Crystal record: BaCaMg4P4 (P2/m)

BaCaMg4P4 was modelled from BaCaMg4As4 (P2/m; itself made from CaMg2Bi2 by substitution) by replacing As by P.

PBEsol: plane-wave DFT (GPAW), gave the structure
HSE06: hybrid DFT (VASP), at the PBEsol geometry
PET-OMat-S: machine-learned potential, relaxed for itself
rSCAN: meta-GGA DFT (VASP), relaxed for itself

Computing times, on virtual CPUs of a shared server
Method | k-points | One run
PBEsol (GPAW) | 4×6×3 | 5.6 min on 4 CPUs
rSCAN (VASP) | 4×6×3 | not given
HSE06 (VASP) | 2×3×2 | not given
PET-OMat-S | n/a | under 1 s on 1 CPU
One run is the wall time to compute the 10-atom cell from scratch, at fixed geometry with those k-points, plus any analysis of its bands, orbitals and charges, which differs between methods.

The HSE06 k-mesh misses a band edge, which was reached by a step of 0.50 eV along the PBEsol bands. The formation energy's elemental references include orthorhombic P.

The crystal is monoclinic (P2/m). Its primitive cell in extended XYZ format, in Å:
10
Lattice="0 7.2292 -0.0011 4.2841 0 0 0 0.0364 -7.4288" pbc="T T T"
Mg 2.142 4.61 -6.163
Mg 0 2.74 -4.941
Mg 0 4.525 -2.489
Mg 2.142 2.656 -1.267
Ca 2.142 0.018 -3.714
P 0 5.41 -4.885
P 2.142 2.001 -6.147
P 2.142 5.265 -1.283
P 0 1.856 -2.545
Ba 0 0 0

Band gap (eV): PBEsol gives 1.11, HSE06 gives 1.91, rSCAN gives 1.55
Formation energy (eV/atom): PBEsol gives −0.944, PET-OMat-S gives −0.937
Volume per atom (Å³): PBEsol gives 23.01, PET-OMat-S gives 23.73, rSCAN gives 23.33
Bulk modulus (GPa): PET-OMat-S gives 53

In PBEsol the gap is indirect; the valence edge is mainly P p. Local-orbital revPBE+D3(BJ) in the program CP2K has no result, as its relaxation didn't settle in 14 steps.

At 0 K, PET-OMat-S finds no imaginary vibration in a supercell of 20 atoms.